La6Pt2Au (P-31m)

This crystal was derived from Sr6Pt2Au (P-31m) by replacing Sr by La.

How was it computed?
The geometry is from PBEsol (VASP, 500 eV cutoff) under symmetry constraints. Values from the machine-learned potential PET-OMat-S, r2SCAN (VASP) and BLYP (Quantum ESPRESSO) follow a separate relaxation.

Computing times, on virtual CPUs of a shared Intel Xeon server
Method | k-points | One run
PBEsol (VASP) | 5×5×5 | not given
BLYP (Quantum ESPRESSO) | 5×5×5 | 1.9 min on 6 CPUs
r2SCAN (VASP) | 5×5×5 | not given
PET-OMat-S | n/a | under 1 s on 1 CPU
One run is the wall time to compute the 9-atom cell from scratch, at fixed geometry with those k-points, plus any analysis of its bands, orbitals and charges, which differs between methods.

The density of states is a broadened average over interpolated bands, and can be 20% or more from the value at the Fermi level itself.

Where are the atoms?
The crystal is trigonal (P-31m). Its primitive cell in fractional coordinates:
a, b, c = 7.092, 7.092, 6.917 Å; α, β, γ = 90°, 90°, 120°
La 0.3557 0 0.2567
La 0.6443 0 0.7433
La 0 0.3557 0.2567
La 0 0.6443 0.7433
La 0.6443 0.6443 0.2567
La 0.3557 0.3557 0.7433
Pt 0.3333 0.6667 0
Pt 0.6667 0.3333 0
Au 0 0 0.5

What does the calculation predict?
Property | PBEsol | PET-OMat-S | r2SCAN | BLYP
Formation energy (eV/atom) | −0.540 | −0.627 | −0.700 | −0.816
Volume per atom (Å³) | 33.47 | 35.59 | 35.15 | 37.39
Bulk modulus (GPa) | n/a | 39 | n/a | n/a
Density of states at E_F (states/eV per atom) | 1.49 | n/a | 1.50 | 1.83
Highest phonon at Γ (cm⁻¹) | n/a | 126 | n/a | n/a

It has no band gap in PBEsol. PBEsol+SOC in the program GPAW has no result, as it didn't converge within the allowed steps.

What is known of its stability?
At 0 K, vdW-DF3-opt1 in the program Quantum ESPRESSO finds no imaginary vibration at the zone centre.